Relaxed structures: Zn2MnNbO6

In Zn2MnNbO6, a fraction x of the Zn atoms was replaced by Cd. Every composition used one cell of 10 atoms with 2 of these sites, and the atoms and the lattice relaxed.

Zn2MnNbO6 (P1), spin-polarized, relaxed in PBEsol:
10
Lattice="5.0494 0.0039 -0.0056 2.4306 4.5453 -0.0083 0.0338 2.7559 4.6099" pbc="T T T"
O 1.883 0.209 0.33
O 4.098 1.643 0.344
O 1.539 2.864 0.285
Mn 5.035 2.961 1.318
Zn 2.567 1.345 1.955
O 3.518 3.017 2.543
O 5.95 4.199 2.521
O 3.209 5.927 2.791
Nb 2.513 4.328 3.578
Zn 5.09 2.749 4.494

Zn2MnNbO6 (P1), spin-polarized, relaxed in r2SCAN:
10
Lattice="5.0616 0.003 -0.0042 2.4356 4.5662 -0.0059 0.0346 2.7707 4.63" pbc="T T T"
O 1.877 0.218 0.324
O 1.553 2.878 0.29
O 4.099 1.643 0.359
Mn 5.045 2.977 1.323
Zn 2.58 1.355 1.952
O 5.965 4.224 2.54
O 3.529 3.028 2.575
O 3.226 5.938 2.801
Nb 2.517 4.353 3.591
Zn 5.095 2.766 4.51

Zn2MnNbO6 (P1), spin-polarized, relaxed in r2SCAN+rVV10:
10
Lattice="5.0545 0.0062 -0.0083 2.4352 4.5504 0.0018 0.0326 2.7698 4.613" pbc="T T T"
O 1.876 0.21 0.325
O 1.558 2.865 0.3
O 4.096 1.64 0.352
Mn 5.04 2.97 1.32
Zn 2.571 1.359 1.948
O 5.952 4.219 2.535
O 3.525 3.021 2.566
O 3.217 5.936 2.792
Nb 2.515 4.345 3.582
Zn 5.088 2.768 4.479

Zn2MnNbO6 (P1), spin-polarized, relaxed in r2SCANh:
10
Lattice="5.0479 0.0031 -0.0055 2.4291 4.5598 -0.0074 0.0334 2.7658 4.6174" pbc="T T T"
O 1.87 0.219 0.317
O 1.552 2.871 0.29
O 4.084 1.642 0.359
Mn 5.03 2.975 1.319
Zn 2.575 1.354 1.944
O 5.951 4.217 2.532
O 3.524 3.024 2.575
O 3.217 5.922 2.791
Nb 2.509 4.348 3.582
Zn 5.075 2.763 4.488

ZnCdMnNbO6 (P1), spin-polarized, relaxed in PBEsol:
10
Lattice="5.1489 -0.0092 0.0163 2.4665 4.7103 0.0108 0.0474 2.8683 4.6091" pbc="T T T"
O 2.073 0.189 0.302
O 1.448 2.821 0.25
O 4.053 1.849 0.443
Mn 5.089 3.114 1.34
Zn 2.679 1.406 1.993
O 6.115 4.333 2.49
O 3.615 3.162 2.603
O 3.339 6.021 2.742
Nb 2.543 4.519 3.593
Cd 5.156 2.875 4.585

ZnCdMnNbO6 (P1), spin-polarized, relaxed in r2SCAN:
10
Lattice="5.1698 -0.0073 0.015 2.4783 4.7296 0.0155 0.0475 2.8847 4.6256" pbc="T T T"
O 2.084 0.197 0.298
O 1.472 2.824 0.264
O 4.07 1.855 0.444
Mn 5.112 3.123 1.346
Zn 2.681 1.419 1.987
O 6.142 4.362 2.509
O 3.626 3.179 2.618
O 3.346 6.051 2.755
Nb 2.554 4.541 3.603
Cd 5.176 2.891 4.601

ZnCdMnNbO6 (P1), spin-polarized, relaxed in r2SCAN+rVV10:
10
Lattice="5.1669 -0.0015 0.0069 2.4821 4.7052 0.0236 0.0434 2.8799 4.6053" pbc="T T T"
O 2.089 0.19 0.297
O 1.479 2.807 0.273
O 4.073 1.852 0.423
Mn 5.117 3.103 1.346
Zn 2.673 1.422 1.983
O 6.131 4.353 2.501
O 3.616 3.168 2.595
O 3.328 6.049 2.73
Nb 2.557 4.526 3.589
Cd 5.179 2.889 4.588

ZnCdMnNbO6 (P1), spin-polarized, relaxed in r2SCANh:
10
Lattice="5.1579 -0.0061 0.0111 2.4736 4.7182 0.0127 0.0445 2.8765 4.6122" pbc="T T T"
O 2.078 0.198 0.29
O 1.475 2.815 0.266
O 4.062 1.852 0.434
Mn 5.101 3.114 1.341
Zn 2.671 1.418 1.977
O 6.129 4.353 2.498
O 3.617 3.173 2.607
O 3.329 6.036 2.74
Nb 2.548 4.53 3.592
Cd 5.16 2.882 4.589

Cd2MnNbO6 (C2), spin-polarized, not the ground state, relaxed in PBEsol:
{"group": "C2", "cell": {"a": 9.544, "b": 5.437, "c": 5.263, "beta": 122.47}, "sites": [["Cd", "4c", 0.2499, 0.7278, 0.7743], ["Mn", "2a", 0, 0.7176, 0], ["Nb", "2b", 0, 0.218, 0.5], ["O", "4c", 0.058, 0.4718, 0.8087], ["O", "4c", 0.0676, 0.9582, 0.8307], ["O", "4c", 0.2296, 0.1813, 0.6082]]}

Cd2MnNbO6 (C2), spin-polarized, not the ground state, relaxed in r2SCAN:
{"group": "C2", "cell": {"a": 9.586, "b": 5.455, "c": 5.287, "beta": 122.43}, "sites": [["Cd", "4c", 0.2499, 0.7268, 0.7745], ["Mn", "2a", 0, 0.7167, 0], ["Nb", "2b", 0, 0.2169, 0.5], ["O", "4c", 0.0587, 0.4703, 0.809], ["O", "4c", 0.0668, 0.9583, 0.8284], ["O", "4c", 0.229, 0.1847, 0.6085]]}

Cd2MnNbO6 (C2), spin-polarized, not the ground state, relaxed in r2SCANh:
{"group": "C2", "cell": {"a": 9.557, "b": 5.443, "c": 5.271, "beta": 122.41}, "sites": [["Cd", "4c", 0.2499, 0.7229, 0.7755], ["Mn", "2a", 0, 0.715, 0], ["Nb", "2b", 0, 0.2151, 0.5], ["O", "4c", 0.0599, 0.4691, 0.8112], ["O", "4c", 0.0655, 0.9576, 0.8249], ["O", "4c", 0.2291, 0.1921, 0.6086]]}
